Relaxed structures: MgMnSe2

Biaxial strain was applied to MgMnSe2 in the (001) plane. Positive strain is tensile. The atoms and the rest of the lattice relaxed, so that the only stress is the imposed one.

MgMnSe2 (P-4m2), -1% biaxial strain in the (001) plane, spin-polarized, relaxed in PBEsol (VASP):
{"group": "P-4m2", "cell": {"a": 4.124, "c": 5.915}, "sites": [["Mg", "1a", 0, 0, 0], ["Mn", "1c", 0.5, 0.5, 0.5], ["Se", "2g", 0, 0.5, 0.7421]]}

MgMnSe2 (P-4m2), +1% biaxial strain in the (001) plane, spin-polarized, relaxed in PBEsol (VASP):
{"group": "P-4m2", "cell": {"a": 4.207, "c": 5.738}, "sites": [["Mg", "1a", 0, 0, 0], ["Mn", "1c", 0.5, 0.5, 0.5], ["Se", "2g", 0, 0.5, 0.7415]]}

MgMnSe2 (P-4m2), +2% biaxial strain in the (001) plane, spin-polarized, relaxed in PBEsol (VASP):
{"group": "P-4m2", "cell": {"a": 4.249, "c": 5.645}, "sites": [["Mg", "1a", 0, 0, 0], ["Mn", "1c", 0.5, 0.5, 0.5], ["Se", "2g", 0, 0.5, 0.7412]]}

MgMnSe2 (P-4m2), +2% biaxial strain in the (001) plane, other dimensions held, spin-polarized, relaxed in PBEsol (VASP):
{"group": "P-4m2", "cell": {"a": 4.249, "c": 5.829}, "sites": [["Mg", "1a", 0, 0, 0], ["Mn", "1c", 0.5, 0.5, 0.5], ["Se", "2g", 0, 0.5, 0.7412]]}
